Y2AgGe (Amm2)

This crystal was derived from Y2AgSi (Amm2) by replacing Si by Ge.

We optimised the atoms and lattice with plane-wave r2SCAN in our DFT code, keeping the symmetry. For comparison we relaxed it with the hybrid HSE06 (our DFT code).

Computing times, on virtual CPUs of a shared AMD EPYC server
Method | k-points | One run
r2SCAN (our DFT code) | 8×9×9 | 61 s on 1 CPU
MS-PBEl (VASP) | 8×9×9 | not given
SCAN (GPAW) | 8×9×9 | not given
HSE06 (our DFT code) | 7×7×7 | 44 s on 4 CPUs
HSE03 (our DFT code) | 7×7×7 | 44 s on 4 CPUs
One run is the wall time to compute the 4-atom cell from scratch, at fixed geometry with those k-points, plus any analysis of its bands, orbitals and charges, which differs between methods.

The plasma energy is the unscreened one, from the bands' slopes on the Fermi surface, which was sampled on a fine grid of its own, and not on the k-mesh. It is not the plasmon's energy, which is shifted by transitions between bands. Among metals that have been measured, Drude fits to optical data mostly come within 10% of such values for simple and noble metals. They are up to about 40% lower for transition metals and their compounds, and lower still for strongly correlated ones. The mean over directions is a root mean square. The resistivity is only the part that phonons cause in a perfect, ordered crystal, by the Boltzmann equation with harmonic phonons and no thermal expansion. In tests, half of 74 compounds measured 1.1 to 2 times r2SCAN's value, or 1.2 to 2.1 times PBEsol's, in part from their defects. A quarter measured more, carbides often several times as much, and a few about a third less than was computed. The mean over directions is the inverse of the mean conductivity, and is near a polycrystal's value. HSE06 tends to make a metal's bands too wide and its moments too large, so a GGA is often nearer to measurement.

The crystal is orthorhombic (Amm2). Its primitive cell in POSCAR format:
Y2AgGe
1.0
4.2895 0 0
0 2.0547 5.4835
0 -2.0547 5.4835
Ge Y Ag
1 2 1
Direct
0.5 0.4456 0.4456
0 0.9985 0.9985
0.5 0.7225 0.7225
0 0.2821 0.2821

Property | Method and value
Formation energy (eV/atom) | r2SCAN gives −0.683, HSE06 gives −0.676
Volume per atom (Å³) | r2SCAN gives 24.16, HSE06 gives 24.32
Resistivity from phonons at 300 K (mean over directions), in μΩ cm | r2SCAN gives 43.0
Drude plasma energy (mean over directions), in eV | r2SCAN gives 2.53

It has no band gap in r2SCAN. It has none in HSE06 or HSE03 either.

At 0 K, r2SCAN finds no imaginary vibration in a supercell of 192 atoms.